Orthorhombic Pb4Mn2O7 from first principles

The starting structure is that of Ca4Mn2O7 (Cmce), with Ca replaced by Pb.

Method
VASP relaxed the atoms and the lattice in PBE+U, with PBE PAW potentials (O, Mn_pv, Pb_d), a 520 eV cutoff, Gaussian smearing of 0.05 eV, U = 3.9 eV on Mn d and 5×5×2 k-points along the computed cell's own vectors. r2SCAN was run once at that geometry, with no U, from the same starting spins. The spins are collinear and spin–orbit coupling is left out, so no moment has an orbital part. An atom's moment is the part within a sphere round it, so the atoms' moments needn't add up to the cell's. In a test, such moments on V to Ni lay typically 0.2 to 0.4 μB from measured ordered moments. In a test, a search of spin orders like the one below ended with antiparallel spins for three in four known antiferromagnets, and with parallel ones for seven in eight ferromagnets.

Computing times, on virtual CPUs of a shared Intel Xeon server
Method | k-points | Work | Runs | Total CPU time
PBE+U (VASP) | 5×5×2 | 1 cell of 26 atoms, relaxed | 6 | 5.8 h
r2SCAN (VASP) | 5×5×2 | 1 cell of 26 atoms, fixed geometry | 1 | 2.3 h
A total includes any relaxation, mostly from another method's geometry, and further runs for band edges, spin states, other properties or references, whose cells and meshes can differ.

A machine-learned potential finds that the relaxed structure, once disturbed, distorts and gains about 7 meV per atom or more. The PBE+U formation energy is against the pure elements, each relaxed by the same method but with no U on Mn. It includes the fitted corrections of Wang et al. (2021) that the Materials Project uses: −0.687 eV for each O and −1.668 eV for each Mn. In a test on known compounds, such values lay typically 0.05 eV per atom from measured enthalpies, and over 0.18 in one case of ten. It doesn't show whether the crystal is stable against other compounds.

Results
Net spin moment of the 26-atom cell: PBE+U gives 16.00 μB, r2SCAN gives 16.01 μB
Formation energy: PBE+U gives −1.606 eV/atom
Volume: PBE+U gives 16.27 Å³ per atom

In PBE+U the state given has parallel spins, and a gap at the computed k-points. Its spins started with sizes of 5 μB on Mn. The crystal was first relaxed from a start with parallel spins, and two other patterns of signs were then tried at that geometry. The first state is the one given. The nearest other had antiparallel spins that cancel, and lay 10 meV per atom of Mn above it. An order that wasn't tried may lie lower. The relaxation kept the symmetry of the atoms and their starting spins. Any distortions of under 0.02 Å were then averaged out.

Structure
The crystal is orthorhombic (Cmce). Its 26-atom cell in JSON:
{"lattice_angstrom": [[7.0624, -2.7616, 0.0], [7.0624, 2.7616, 0.0], [0.0, 0.0, 10.8418]], "species": ["O", "O", "O", "O", "O", "O", "O", "O", "O", "O", "O", "O", "O", "O", "Mn", "Mn", "Mn", "Mn", "Pb", "Pb", "Pb", "Pb", "Pb", "Pb", "Pb", "Pb"], "fractional": [[0.5, 0.5, 0.0], [0.0, 0.0, 0.5], [0.9147, 0.0853, 0.7985], [0.4147, 0.5853, 0.7015], [0.5853, 0.4147, 0.2985], [0.0853, 0.9147, 0.2015], [0.1737, 0.555, 0.4038], [0.945, 0.3263, 0.0962], [0.3263, 0.945, 0.9038], [0.555, 0.1737, 0.5962], [0.8263, 0.445, 0.5962], [0.055, 0.6737, 0.9038], [0.445, 0.8263, 0.4038], [0.6737, 0.055, 0.0962], [0.7669, 0.2331, 0.1223], [0.7331, 0.2669, 0.6223], [0.2669, 0.7331, 0.3777], [0.2331, 0.7669, 0.8777], [0.8845, 0.4049, 0.3807], [0.0951, 0.6155, 0.1193], [0.6155, 0.0951, 0.8807], [0.4049, 0.8845, 0.6193], [0.5951, 0.1155, 0.3807], [0.3845, 0.9049, 0.1193], [0.9049, 0.3845, 0.8807], [0.1155, 0.5951, 0.6193]]}

Spin moments in μB, in the same order of atoms:
PBE+U: 0.00 0.00 −0.01 −0.01 −0.01 −0.01 −0.02 −0.02 −0.02 −0.02 −0.02 −0.02 −0.02 −0.02 3.86 3.86 3.86 3.86 0.01 0.01 0.01 0.01 0.01 0.01 0.01 0.01
r2SCAN: 0.04 0.04 0.04 0.04 0.04 0.04 0.01 0.01 0.01 0.01 0.01 0.01 0.01 0.01 3.70 3.70 3.70 3.70 0.01 0.01 0.01 0.01 0.01 0.01 0.01 0.01